Orthorhombic Li2RhNi2C2 from first principles

The starting structure is that of Li2Rh3B2 (Pbam), with the Rh on one of its sites replaced by Ni, and B replaced by C.

Method
VASP relaxed the atoms and the lattice in PBE, with PBE PAW potentials (Li_sv, C, Ni_pv, Rh_pv), a 520 eV cutoff, Gaussian smearing of 0.1 eV and 5×3×10 k-points along the computed cell's own vectors. The spins are collinear and spin–orbit coupling is left out, so no moment has an orbital part. An atom's moment is the part within a sphere round it, so the atoms' moments needn't add up to the cell's.

Computing times, on virtual CPUs of a shared server
Method | k-points | Work | Runs | Total CPU time
PBE (VASP) | 5×3×10 | 1 cell of 14 atoms, relaxed | 8 | 5.2 h
A total includes any relaxation, mostly from another method's geometry, and further runs for band edges, spin states, other properties or references, whose cells and meshes can differ.

The PBE formation energy is against the pure elements, each relaxed by the same method, and has no fitted corrections. In a test on known compounds, such values lay typically 0.05 eV per atom from measured enthalpies, and over 0.18 in one case of ten.

Structure
The crystal is orthorhombic, Pbam (No. 55), with a = 5.309 Å, b = 9.357 Å, c = 2.725 Å. These and the sites are of the conventional cell, and the computed one has 14 atoms.

Element | Site | Position | Spin moment in PBE (μB)
Li | 4h | 0.3601, 0.0921, 1/2 | 0.00
C | 4h | 0.4608, 0.3214, 1/2 | 0.00
Ni | 4g | 0.1918, 0.2818, 0 | 0.00
Rh | 2a | 0, 0, 0 | 0.00

Results
Property | Method and value
Net spin moment of the 14-atom cell | PBE gives 0.00 μB
Formation energy | PBE gives 0.178 eV/atom
Volume | PBE gives 9.67 Å³ per atom

In PBE the state given has no atom with a moment of 0.1 μB or more, and no gap or one of under 0.1 eV. Its spins started with sizes of 1.5 μB on Ni. The crystal was first relaxed from a start with parallel spins, and two other patterns of signs were then tried at that geometry. Both ended with much the same moments as the first. An order that wasn't tried may lie lower. The relaxation kept the symmetry of the atoms and their starting spins. Any distortions of under 0.02 Å were then averaged out.

As the formation energy is positive, the crystal is unstable against its elements in this method.